Relaxed structures: BaSnF6

In BaSnF6, a fraction x of the Ba atoms was replaced by Sr. Every composition used one cell of 16 atoms with 2 of these sites, and the atoms and the lattice relaxed.

BaSnF6 (R-3m), relaxed in HSE06 (VASP):
{"group": "R-3m", "cell": {"a": 7.557, "c": 7.49}, "sites": [["Ba", "3a", 0, 0, 0], ["F", "18h", 0.0961, 0.5481, 0.3295], ["Sn", "3b", 0, 0, 0.5]]}

BaSnF6 (R-3m), relaxed in PBEsol (GPAW):
{"group": "R-3m", "cell": {"a": 7.511, "c": 7.387}, "sites": [["Ba", "3a", 0, 0, 0], ["F", "18h", 0.095, 0.5475, 0.3327], ["Sn", "3b", 0, 0, 0.5]]}

BaSnF6 (R-3m), relaxed in mBEEF (VASP):
{"group": "R-3m", "cell": {"a": 7.576, "c": 7.52}, "sites": [["Ba", "3a", 0, 0, 0], ["F", "18h", 0.0959, 0.5479, 0.3293], ["Sn", "3b", 0, 0, 0.5]]}

BaSrSn2F12 (R-3m), relaxed in r2SCAN (VASP):
{"group": "R-3m", "cell": {"a": 7.378, "c": 14.646}, "sites": [["Ba", "3b", 0, 0, 0.5], ["F", "18h", 0.088, 0.544, 0.3423], ["F", "18h", 0.0946, 0.5473, 0.8228], ["Sn", "6c", 0, 0, 0.2427], ["Sr", "3a", 0, 0, 0]]}

BaSrSn2F12 (R-3m), relaxed in mBEEF (VASP):
{"group": "R-3m", "cell": {"a": 7.455, "c": 14.832}, "sites": [["Ba", "3b", 0, 0, 0.5], ["F", "18h", 0.09, 0.545, 0.3436], ["F", "18h", 0.096, 0.548, 0.8241], ["Sn", "6c", 0, 0, 0.2425], ["Sr", "3a", 0, 0, 0]]}

SrSnF6 (R-3m), relaxed in mBEEF (VASP):
{"group": "R-3m", "cell": {"a": 7.335, "c": 7.321}, "sites": [["F", "18h", 0.0901, 0.5451, 0.3353], ["Sn", "3b", 0, 0, 0.5], ["Sr", "3a", 0, 0, 0]]}
